Relaxed structures: YZrB4

In YZrB4, every Zr atom was replaced by Sc, Ti or Hf. Each began in the structure of YZrB4, and the atoms and the lattice relaxed within its symmetry.

YZrB4 (Immm), relaxed in r2SCAN (our DFT code):
{"group": "Immm", "cell": {"a": 3.225, "b": 5.601, "c": 7.408}, "sites": [["B", "8l", 0, 0.3336, 0.2487], ["Y", "2a", 0, 0, 0], ["Zr", "2c", 0, 0, 0.5]]}

YZrB4 (Immm), relaxed in PBEsol (our DFT code):
{"group": "Immm", "cell": {"a": 3.207, "b": 5.57, "c": 7.312}, "sites": [["B", "8l", 0, 0.3337, 0.2483], ["Y", "2a", 0, 0, 0], ["Zr", "2c", 0, 0, 0.5]]}

YZrB4 (Immm), relaxed in mBEEF (VASP):
{"group": "Immm", "cell": {"a": 3.209, "b": 5.575, "c": 7.395}, "sites": [["B", "8l", 0, 0.3335, 0.2489], ["Y", "2a", 0, 0, 0], ["Zr", "2c", 0, 0, 0.5]]}

YScB4 (Immm), relaxed in r2SCAN (our DFT code):
{"group": "Immm", "cell": {"a": 3.223, "b": 5.582, "c": 7.435}, "sites": [["B", "8l", 0, 0.3337, 0.2482], ["Sc", "2c", 0, 0, 0.5], ["Y", "2a", 0, 0, 0]]}

YScB4 (Immm), relaxed in mBEEF (VASP):
{"group": "Immm", "cell": {"a": 3.215, "b": 5.568, "c": 7.439}, "sites": [["B", "8l", 0, 0.3336, 0.2485], ["Sc", "2c", 0, 0, 0.5], ["Y", "2a", 0, 0, 0]]}

YTiB4 (Immm), relaxed in PBEsol (our DFT code):
{"group": "Immm", "cell": {"a": 3.141, "b": 5.455, "c": 7.08}, "sites": [["B", "8l", 0, 0.3348, 0.246], ["Ti", "2c", 0, 0, 0.5], ["Y", "2a", 0, 0, 0]]}

YTiB4 (Immm), relaxed in mBEEF (VASP):
{"group": "Immm", "cell": {"a": 3.145, "b": 5.453, "c": 7.182}, "sites": [["B", "8l", 0, 0.3344, 0.2471], ["Ti", "2c", 0, 0, 0.5], ["Y", "2a", 0, 0, 0]]}

YHfB4 (Immm), relaxed in PBEsol (our DFT code):
{"group": "Immm", "cell": {"a": 3.194, "b": 5.55, "c": 7.245}, "sites": [["B", "8l", 0, 0.3337, 0.2479], ["Hf", "2c", 0, 0, 0.5], ["Y", "2a", 0, 0, 0]]}

YHfB4 (Immm), relaxed in mBEEF (VASP):
{"group": "Immm", "cell": {"a": 3.188, "b": 5.542, "c": 7.314}, "sites": [["B", "8l", 0, 0.3336, 0.2483], ["Hf", "2c", 0, 0, 0.5], ["Y", "2a", 0, 0, 0]]}

YTiB4 (Immm), held on the lattice of YZrB4, relaxed in r2SCAN (our DFT code):
{"group": "Immm", "cell": {"a": 3.225, "b": 5.601, "c": 7.408}, "sites": [["B", "8l", 0, 0.3347, 0.2473], ["Ti", "2c", 0, 0, 0.5], ["Y", "2a", 0, 0, 0]]}

YTiB4 (Immm), held on the lattice of YZrB4, relaxed in PBEsol (our DFT code):
{"group": "Immm", "cell": {"a": 3.207, "b": 5.57, "c": 7.312}, "sites": [["B", "8l", 0, 0.3347, 0.2468], ["Ti", "2c", 0, 0, 0.5], ["Y", "2a", 0, 0, 0]]}

YTiB4 (Immm), held on the lattice of YZrB4, relaxed in mBEEF (VASP):
{"group": "Immm", "cell": {"a": 3.209, "b": 5.575, "c": 7.395}, "sites": [["B", "8l", 0, 0.3342, 0.2478], ["Ti", "2c", 0, 0, 0.5], ["Y", "2a", 0, 0, 0]]}
